Tetragonal Ti2RuCu from first principles

Ti2RuCu was modelled from Ti2RuCo (P4/mmm; itself made from RuAl by substitution) by replacing Co by Cu.

Structure relaxed by PBEsol in the program VASP. Relaxed separately: the machine-learned potential PET-OMat-S.

Computing times, on virtual CPUs of a shared server
Method | k-points | One run
PBEsol (VASP) | 13×13×7 | 89 s on 1 CPU
PET-OMat-S | n/a | under 1 s on 1 CPU
One run is the wall time to compute the 4-atom cell from scratch, at fixed geometry with those k-points, plus any analysis of its bands, orbitals and charges, which differs between methods.

The plasma energy is the unscreened one, from the bands' slopes on the Fermi surface, which was sampled on a fine grid of its own, and not on the k-mesh. It is not the plasmon's energy, which is shifted by transitions between bands. Among metals that have been measured, Drude fits to optical data mostly come within 10% of such values for simple and noble metals. They are up to about 40% lower for transition metals and their compounds, and lower still for strongly correlated ones. The mean over directions is a root mean square. The product ρλ of resistivity and mean free path follows from the Fermi surface alone, which was sampled on a fine grid of its own, and not on the k-mesh. It assumes one mean free path λ for all electrons, and gives neither ρ nor λ by itself. The smaller it is, the less resistivity a thin film's or wire's surfaces add. As a guide to real films it is rough: among metals that have been measured, fits to resistivity against thickness match it for some, and are larger for most, at times tenfold. The mean over directions is a harmonic one.

Property | Method and value
Formation energy (eV/atom) | PBEsol gives −0.388, PET-OMat-S gives −0.400
Volume per atom (Å³) | PBEsol gives 14.04, PET-OMat-S gives 14.58
Drude plasma energy (mean over directions), in eV | PBEsol gives 4.31
Resistivity times mean free path, ρλ (mean over directions), in 10⁻¹⁶ Ω m² | PBEsol gives 8.75

It has no band gap in PBEsol, and the states at the Fermi level are mainly Ti d.

At 0 K, PBEsol finds no imaginary vibration at the zone centre.

The crystal is tetragonal (P4/mmm). Its primitive cell in POSCAR format:
Ti2RuCu
1.0
3.0543 0 0
0 3.0543 0
0 0 6.0205
Ti Cu Ru
2 1 1
Direct
0 0 0.7488
0 0 0.2512
0.5 0.5 0
0.5 0.5 0.5